Relaxed structures: NaBiCl4

In a sheet of NaBiCl4, every Na atom was replaced by K or Ag. Each began in the structure of NaBiCl4, and the atoms and the in-plane lattice relaxed within its symmetry.

A sheet of AgBiCl4, held on the lattice of NaBiCl4, relaxed in PBEsol (VASP):
6
Lattice="7.174 0 0 0 4.0477 0 0 0 16.2893" pbc="T T F"
Cl 2.604 0 6.564
Cl 5.968 2.024 6.897
Ag 0 0 8.145
Bi 3.587 2.024 8.145
Cl 1.206 2.024 9.392
Cl 4.57 0 9.726
